Computed properties of TiTa2Mo3 (Cmm2)

The starting structure is that of Mo (Im-3m), with 1/6 of the Mo replaced by Ti and 1/3 of the Mo replaced by Ta in one ordered arrangement.

How was it computed?
r2SCAN: meta-GGA DFT, gave the structure
HSE06: hybrid DFT, relaxed for itself

Computing times, on virtual CPUs of a shared AMD EPYC server
Method | k-points | One run
r2SCAN | 14×14×3 | 59 s on 1 CPU
r2SCAN+SOC | 14×14×3 | 1.8 min on 2 CPUs
HSE12s | 11×11×3 | 67 s on 4 CPUs
HSE06 | 11×11×3 | 70 s on 4 CPUs
One run is the wall time to compute the 6-atom cell from scratch, at fixed geometry with those k-points, plus any analysis of its bands, orbitals and charges, which differs between methods.

The plasma energy is the unscreened one, from the bands' slopes on the Fermi surface, which was sampled on a fine grid of its own, and not on the k-mesh. It is not the plasmon's energy, which is shifted by transitions between bands. Among metals that have been measured, Drude fits to optical data mostly come within 10% of such values for simple and noble metals. They are up to about 40% lower for transition metals and their compounds, and lower still for strongly correlated ones. The mean over directions is a root mean square. Spin-orbit coupling can matter with Ta: in tests on metals with 5d elements, it lowered the plasma energy by 5% typically and 17% at most. The resistivity is only the part that phonons cause in a perfect, ordered crystal, by the Boltzmann equation with harmonic phonons and no thermal expansion. In tests, half of 74 compounds measured 1.1 to 2 times r2SCAN's value, or 1.2 to 2.1 times PBEsol's, in part from their defects. A quarter measured more, carbides often several times as much, and a few about a third less than was computed. Spin-orbit coupling is left out, and can matter with Ta: in tests with Ta, W, Re, Ir and Pt, leaving it out put the resistivity 4 to 36% low. The mean over directions is the inverse of the mean conductivity, and is near a polycrystal's value. HSE06 tends to make a metal's bands too wide and its moments too large, so a GGA is often nearer to measurement.

Where are the atoms?
The crystal is orthorhombic, Cmm2 (No. 35), with a = 3.180 Å, b = 4.594 Å, c = 13.588 Å. Its sites are Ti 2a (0, 0, 0.9887); Mo 2b (0, 1/2, 0.5089), 2a (0, 0, 0.6685), 2b (0, 1/2, 0.8273); Ta 2b (0, 1/2, 0.1643), 2a (0, 0, 0.3423).

What does the calculation predict?
Method | Formation energy (eV/atom) | Volume per atom (Å³) | Resistivity from phonons at 300 K (mean over directions), in μΩ cm | Drude plasma energy (mean over directions), in eV
r2SCAN | −0.023 | 16.55 | 28.4 | 5.96
HSE06 | −0.004 | 16.44 | n/a | n/a

It has no band gap in r2SCAN, and the states at the Fermi level are mainly Ta d, Ti d and Mo d. It has none in HSE12s or HSE06 either.

What is known of its stability?
At 0 K, r2SCAN finds no imaginary vibration in a supercell of 300 atoms, though HSE06 finds it unstable against strain.